Relaxed structures: LiAgTaNbO6

One point defect at a time was put into LiAgTaNbO6: Li interstitial; Nb interstitial. The perfect cell has 30 atoms. Its lattice was held, and the atoms relaxed.

A neutral Li interstitial in LiAgTaNbO6 (C2), 30-atom cell, spin-polarized, relaxed in PBE (VASP):
31
Lattice="-1.612 -4.899 -5.4207 -1.612 4.899 -5.4207 6.1156 0 -5.0158" pbc="T T T"
O 3.514 -1.874 -11.692
O 3.466 2.2 -11.715
O 1.087 0.157 -11.562
Li -0.659 -0.24 -10.73
Nb 1.963 -1.427 -10.583
Ta 1.904 1.725 -10.565
Nb 4.447 3.472 -10.467
O -2.404 0.157 -9.894
O 0.271 -1.751 -9.576
O 2.651 0.153 -9.575
O 0.353 2.162 -9.456
O 2.896 3.025 -9.359
O 2.944 -2.699 -9.336
Li -1.129 -1.962 -8.101
Ag 1.508 -4.113 -8.033
Ag -1.21 0.788 -8.004
Li 1.424 2.936 -7.933
Li 4.012 -1.918 -7.815
Ag 4.01 0.786 -7.815
O -0.059 -2.738 -6.58
O 0.023 3.147 -6.459
O 2.53 -1.892 -6.372
O 0.254 0.166 -6.372
O 2.516 2.177 -6.409
O 5.371 0.153 -6.055
Ta -1.61 -3.175 -5.471
Nb 0.953 -1.395 -5.308
Ta 0.953 1.683 -5.307
O -0.623 -1.893 -4.243
O 1.652 0.166 -4.241
O -0.61 2.177 -4.205

A neutral Nb interstitial in LiAgTaNbO6 (C2), 30-atom cell, spin-polarized, relaxed in PBE (VASP):
31
Lattice="-1.612 -4.899 -5.4207 -1.612 4.899 -5.4207 6.1156 0 -5.0158" pbc="T T T"
O 3.3 0.234 -14.466
O 3.599 -1.805 -11.696
O 3.551 2.21 -11.714
O 1.15 0.16 -11.633
Nb 2.036 -1.433 -10.658
Nb -0.875 0.127 -10.71
Ta 2.044 1.822 -10.585
O 0.151 -1.604 -9.622
O 2.64 0.173 -9.622
O 0.217 1.942 -9.576
O 2.868 -2.632 -9.352
O 2.75 3.087 -9.331
Ag 1.807 -4.363 -8.247
Li -1.13 -2.029 -8.099
Ag 3.97 0.729 -7.855
Li 1.377 2.776 -7.941
Li 4.048 -1.948 -7.838
Ag -1.256 0.689 -7.823
O 0.063 -2.974 -6.546
O 0.165 3.291 -6.494
O 2.579 -1.866 -6.359
O 0.36 0.168 -6.399
O 2.57 2.151 -6.355
O 5.211 0.186 -6.046
Ta -1.595 -3.277 -5.457
Nb -1.523 3.638 -5.416
Nb 0.958 -1.44 -5.317
Ta 0.985 1.673 -5.254
O -0.653 -1.783 -4.331
O -0.629 2.106 -4.262
O 1.659 0.146 -4.229
